Relaxed structures: VTa4NbC6

In VTa4NbC6, every Nb atom was replaced by Ti, Mo or Hf. Each began in the structure of VTa4NbC6, and the atoms and the lattice relaxed within its symmetry.

VTa4NbC6 (P-3m1), relaxed in MS-PBEl (VASP):
{"group": "P-3m1", "cell": {"a": 3.129, "c": 15.235}, "sites": [["C", "2c", 0, 0, 0.2556], ["C", "2d", "1/3", "2/3", 0.4237], ["C", "2d", "1/3", "2/3", 0.9138], ["Nb", "1a", 0, 0, 0], ["Ta", "2d", "1/3", "2/3", 0.1693], ["Ta", "2d", "1/3", "2/3", 0.6585], ["V", "1b", 0, 0, 0.5]]}

VTa4NbC6 (P-3m1), relaxed in r2SCAN+D3(BJ)-ATM (our DFT code):
{"group": "P-3m1", "cell": {"a": 3.127, "c": 15.211}, "sites": [["C", "2c", 0, 0, 0.2558], ["C", "2d", "1/3", "2/3", 0.4236], ["C", "2d", "1/3", "2/3", 0.9134], ["Nb", "1a", 0, 0, 0], ["Ta", "2d", "1/3", "2/3", 0.1694], ["Ta", "2d", "1/3", "2/3", 0.658], ["V", "1b", 0, 0, 0.5]]}

VTa4NbC6 (P-3m1), relaxed in HSE06 (our DFT code):
{"group": "P-3m1", "cell": {"a": 3.119, "c": 15.174}, "sites": [["C", "2c", 0, 0, 0.256], ["C", "2d", "1/3", "2/3", 0.4244], ["C", "2d", "1/3", "2/3", 0.9139], ["Nb", "1a", 0, 0, 0], ["Ta", "2d", "1/3", "2/3", 0.1693], ["Ta", "2d", "1/3", "2/3", 0.6576], ["V", "1b", 0, 0, 0.5]]}

VTa4NbC6 (P-3m1), relaxed in HISS (our DFT code):
{"group": "P-3m1", "cell": {"a": 3.109, "c": 15.117}, "sites": [["C", "2c", 0, 0, 0.2562], ["C", "2d", "1/3", "2/3", 0.4243], ["C", "2d", "1/3", "2/3", 0.9137], ["Nb", "1a", 0, 0, 0], ["Ta", "2d", "1/3", "2/3", 0.1691], ["Ta", "2d", "1/3", "2/3", 0.6572], ["V", "1b", 0, 0, 0.5]]}

VTa4TiC6 (P-3m1), relaxed in PBEsol (our DFT code):
{"group": "P-3m1", "cell": {"a": 3.099, "c": 15.056}, "sites": [["C", "2c", 0, 0, 0.2533], ["C", "2d", "1/3", "2/3", 0.4238], ["C", "2d", "1/3", "2/3", 0.9179], ["Ta", "2d", "1/3", "2/3", 0.1661], ["Ta", "2d", "1/3", "2/3", 0.66], ["Ti", "1a", 0, 0, 0], ["V", "1b", 0, 0, 0.5]]}

VTa4TiC6 (P-3m1), relaxed in MS-PBEl (VASP):
{"group": "P-3m1", "cell": {"a": 3.114, "c": 15.157}, "sites": [["C", "2c", 0, 0, 0.2535], ["C", "2d", "1/3", "2/3", 0.4232], ["C", "2d", "1/3", "2/3", 0.9174], ["Ta", "2d", "1/3", "2/3", 0.1667], ["Ta", "2d", "1/3", "2/3", 0.6603], ["Ti", "1a", 0, 0, 0], ["V", "1b", 0, 0, 0.5]]}

VTa4TiC6 (P-3m1), relaxed in r2SCAN+D3(BJ)-ATM (our DFT code):
{"group": "P-3m1", "cell": {"a": 3.11, "c": 15.118}, "sites": [["C", "2c", 0, 0, 0.2534], ["C", "2d", "1/3", "2/3", 0.4231], ["C", "2d", "1/3", "2/3", 0.9174], ["Ta", "2d", "1/3", "2/3", 0.1661], ["Ta", "2d", "1/3", "2/3", 0.6599], ["Ti", "1a", 0, 0, 0], ["V", "1b", 0, 0, 0.5]]}

VTa4TiC6 (P-3m1), relaxed in HSE06 (our DFT code):
{"group": "P-3m1", "cell": {"a": 3.104, "c": 15.072}, "sites": [["C", "2c", 0, 0, 0.2537], ["C", "2d", "1/3", "2/3", 0.4241], ["C", "2d", "1/3", "2/3", 0.9178], ["Ta", "2d", "1/3", "2/3", 0.1664], ["Ta", "2d", "1/3", "2/3", 0.6596], ["Ti", "1a", 0, 0, 0], ["V", "1b", 0, 0, 0.5]]}

VTa4TiC6 (P-3m1), relaxed in HISS (our DFT code):
{"group": "P-3m1", "cell": {"a": 3.093, "c": 15.015}, "sites": [["C", "2c", 0, 0, 0.2538], ["C", "2d", "1/3", "2/3", 0.4241], ["C", "2d", "1/3", "2/3", 0.9178], ["Ta", "2d", "1/3", "2/3", 0.1664], ["Ta", "2d", "1/3", "2/3", 0.6593], ["Ti", "1a", 0, 0, 0], ["V", "1b", 0, 0, 0.5]]}

VTa4MoC6 (P-3m1), unstable to distortion according to a learned potential, relaxed in PBEsol (our DFT code):
{"group": "P-3m1", "cell": {"a": 3.1, "c": 15.098}, "sites": [["C", "2c", 0, 0, 0.2534], ["C", "2d", "1/3", "2/3", 0.424], ["C", "2d", "1/3", "2/3", 0.9169], ["Mo", "1a", 0, 0, 0], ["Ta", "2d", "1/3", "2/3", 0.1673], ["Ta", "2d", "1/3", "2/3", 0.6595], ["V", "1b", 0, 0, 0.5]]}

VTa4MoC6 (P-3m1), unstable to distortion according to a learned potential, relaxed in MS-PBEl (VASP):
{"group": "P-3m1", "cell": {"a": 3.114, "c": 15.18}, "sites": [["C", "2c", 0, 0, 0.2532], ["C", "2d", "1/3", "2/3", 0.4234], ["C", "2d", "1/3", "2/3", 0.9165], ["Mo", "1a", 0, 0, 0], ["Ta", "2d", "1/3", "2/3", 0.1672], ["Ta", "2d", "1/3", "2/3", 0.6599], ["V", "1b", 0, 0, 0.5]]}

VTa4MoC6 (P-3m1), unstable to distortion according to a learned potential, relaxed in r2SCAN+D3(BJ)-ATM (our DFT code):
{"group": "P-3m1", "cell": {"a": 3.112, "c": 15.155}, "sites": [["C", "2c", 0, 0, 0.2533], ["C", "2d", "1/3", "2/3", 0.4233], ["C", "2d", "1/3", "2/3", 0.9163], ["Mo", "1a", 0, 0, 0], ["Ta", "2d", "1/3", "2/3", 0.1671], ["Ta", "2d", "1/3", "2/3", 0.6594], ["V", "1b", 0, 0, 0.5]]}

VTa4MoC6 (P-3m1), unstable to distortion according to a learned potential, relaxed in HSE06 (our DFT code):
{"group": "P-3m1", "cell": {"a": 3.104, "c": 15.099}, "sites": [["C", "2c", 0, 0, 0.2534], ["C", "2d", "1/3", "2/3", 0.4242], ["C", "2d", "1/3", "2/3", 0.9168], ["Mo", "1a", 0, 0, 0], ["Ta", "2d", "1/3", "2/3", 0.1667], ["Ta", "2d", "1/3", "2/3", 0.6589], ["V", "1b", 0, 0, 0.5]]}

VTa4MoC6 (P-3m1), unstable to distortion according to a learned potential, relaxed in HISS (our DFT code):
{"group": "P-3m1", "cell": {"a": 3.094, "c": 15.037}, "sites": [["C", "2c", 0, 0, 0.2535], ["C", "2d", "1/3", "2/3", 0.4241], ["C", "2d", "1/3", "2/3", 0.9165], ["Mo", "1a", 0, 0, 0], ["Ta", "2d", "1/3", "2/3", 0.1664], ["Ta", "2d", "1/3", "2/3", 0.6584], ["V", "1b", 0, 0, 0.5]]}

VTa4HfC6 (P-3m1), relaxed in PBEsol (our DFT code):
{"group": "P-3m1", "cell": {"a": 3.13, "c": 15.249}, "sites": [["C", "2c", 0, 0, 0.2583], ["C", "2d", "1/3", "2/3", 0.425], ["C", "2d", "1/3", "2/3", 0.9098], ["Hf", "1a", 0, 0, 0], ["Ta", "2d", "1/3", "2/3", 0.173], ["Ta", "2d", "1/3", "2/3", 0.657], ["V", "1b", 0, 0, 0.5]]}

VTa4HfC6 (P-3m1), relaxed in MS-PBEl (VASP):
{"group": "P-3m1", "cell": {"a": 3.144, "c": 15.331}, "sites": [["C", "2c", 0, 0, 0.2579], ["C", "2d", "1/3", "2/3", 0.4243], ["C", "2d", "1/3", "2/3", 0.9102], ["Hf", "1a", 0, 0, 0], ["Ta", "2d", "1/3", "2/3", 0.1728], ["Ta", "2d", "1/3", "2/3", 0.6577], ["V", "1b", 0, 0, 0.5]]}

VTa4HfC6 (P-3m1), relaxed in r2SCAN+D3(BJ)-ATM (our DFT code):
{"group": "P-3m1", "cell": {"a": 3.142, "c": 15.309}, "sites": [["C", "2c", 0, 0, 0.2582], ["C", "2d", "1/3", "2/3", 0.4242], ["C", "2d", "1/3", "2/3", 0.9098], ["Hf", "1a", 0, 0, 0], ["Ta", "2d", "1/3", "2/3", 0.1728], ["Ta", "2d", "1/3", "2/3", 0.6571], ["V", "1b", 0, 0, 0.5]]}

VTa4HfC6 (P-3m1), relaxed in HSE06 (our DFT code):
{"group": "P-3m1", "cell": {"a": 3.138, "c": 15.28}, "sites": [["C", "2c", 0, 0, 0.2588], ["C", "2d", "1/3", "2/3", 0.4253], ["C", "2d", "1/3", "2/3", 0.9094], ["Hf", "1a", 0, 0, 0], ["Ta", "2d", "1/3", "2/3", 0.1733], ["Ta", "2d", "1/3", "2/3", 0.6565], ["V", "1b", 0, 0, 0.5]]}

VTa4HfC6 (P-3m1), relaxed in HISS (our DFT code):
{"group": "P-3m1", "cell": {"a": 3.127, "c": 15.228}, "sites": [["C", "2c", 0, 0, 0.259], ["C", "2d", "1/3", "2/3", 0.4253], ["C", "2d", "1/3", "2/3", 0.9093], ["Hf", "1a", 0, 0, 0], ["Ta", "2d", "1/3", "2/3", 0.1734], ["Ta", "2d", "1/3", "2/3", 0.6561], ["V", "1b", 0, 0, 0.5]]}
